Tetragonal LiCu2VS4 from first principles

LiCu2VS4 was derived from Cu3VS4 (P-43m) by replacing 33.3% of the Cu by Li in an ordered pattern.

GPAW relaxed the cell in PBEsol, with GPAW's PBE PAW data sets, plane waves to 550 eV, Gaussian smearing of 0.02 eV. That geometry also served for G0W0@PBE (VASP). A copy was also relaxed with the machine-learned potential PET-OMAD-S and LAK (VASP).

Computing times, on virtual CPUs of a shared server
Method | k-points | One run
PBEsol (GPAW) | 5×5×5 | 80 s on 2 CPUs
LAK (VASP) | 5×5×5 | not given
HSE06 (PySCF) | 3×3×3 | not given
G0W0@PBE (VASP) | 2×2×2 | not given
PET-OMAD-S | n/a | under 1 s on 1 CPU
One run is the wall time to compute the 8-atom cell from scratch, at fixed geometry with those k-points, plus any analysis of its bands, orbitals and charges, which differs between methods.

The G0W0@PBE gap is rough, as its k-mesh is coarse. The formation energy's elemental references include the S8 molecule.

The crystal is tetragonal (P-42m). Its primitive cell in POSCAR format:
LiCu2VS4
1.0
5.3211 0 0
0 5.9361 0
0 0 5.3211
S V Li Cu
4 1 1 2
Direct
0.7634 0.2149 0.7634
0.2366 0.7851 0.7634
0.7634 0.7851 0.2366
0.2366 0.2149 0.2366
0 0 0
0 0.5 0
0 0 0.5
0.5 0 0

Property | PBEsol | G0W0@PBE | PET-OMAD-S | LAK
Band gap (eV) | 0.93 | 2.24 | n/a | 1.16
Formation energy (eV/atom) | −0.785 | n/a | −0.796 | −0.982
Volume per atom (Å³) | 21.01 | n/a | 20.74 | 21.99
Bulk modulus (GPa) | 28 | n/a | 27 | n/a
Shear modulus (GPa) | 14 | n/a | 15 | n/a

In PBEsol the gap is indirect; the valence edge is mainly Cu d and S p; the conduction edge is mainly V d. BLYP in the program VASP disagrees on the volume per atom, giving 23.57 Å³.

At 0 K, PBEsol finds no imaginary vibration at the zone centre.